Na2ScBiSe2S2 (P2/m)

Na2ScBiSe2S2 was built from Na2ScSbSe4 (P2/m) by replacing 50% of the Se by S in an ordered pattern, then replacing Sb by Bi.

How was it computed?
Structure relaxed by HSE06 in the program VASP. Relaxed separately: r2SCAN (VASP) and the machine-learned potential PET-MAD-S 1.6.

Computing times, on virtual CPUs of a shared Intel Xeon server
Method | k-points | One run
HSE06 (VASP) | 3×4×3 | not given
r2SCAN (VASP) | 4×6×4 | not given
MS2 (GPAW) | 4×6×4 | 7 min on 4 CPUs
CAM-B3LYP (VASP) | 2×4×2 | not given
PET-MAD-S 1.6 | n/a | under 1 s on 1 CPU
One run is the wall time to compute the 8-atom cell from scratch, at fixed geometry with those k-points, plus any analysis of its bands, orbitals and charges, which differs between methods. Semilocal runs correct the energies, forces and stresses of HSE06 (VASP) for a coarse k-mesh, and a single run's time leaves them out.

Spin-orbit coupling is left out of the properties listed below, though the crystal holds Bi. The formation energy's elemental references include the S8 molecule. The HSE06 k-mesh is coarse, which can put its gap about 0.05 eV off.

What does the calculation predict?
Property | HSE06 | r2SCAN | PET-MAD-S 1.6
Band gap (eV) | 2.43 | 1.91 | n/a
Formation energy (eV/atom) | −1.300 | −1.379 | −1.387
Volume per atom (Å³) | 23.59 | 23.52 | 23.65
Bulk modulus (GPa) | n/a | n/a | 42
Harmonic-mean electron mass (m_e) | 0.397 | n/a | n/a
Harmonic-mean hole mass (m_e) | 0.42 | 0.44 | n/a

In HSE06 the gap is indirect; the valence edge is mainly Se p and S p. CAM-B3LYP typically makes a semiconductor's gap 2.5 eV too wide. The hybrid CAM-B3LYP in the program VASP disagrees on the band gap, giving 4.95 eV.

What is known of its stability?
At 0 K, PET-MAD-S 1.6 finds no imaginary vibration in a supercell of 32 atoms.

Where are the atoms?
{"space_group": "P2/m (No. 10)", "abc_angstrom": [6.959, 3.98, 7.221], "angles": [90, 109.34, 90], "sites": [["Na", "1a", 0, 0, 0], ["Na", "1e", 0.5, 0.5, 0], ["Sc", "1f", 0, 0.5, 0.5], ["Se", "2m", 0.2307, 0, 0.7299], ["S", "2n", 0.2362, 0.5, 0.2825], ["Bi", "1g", 0.5, 0, 0.5]]}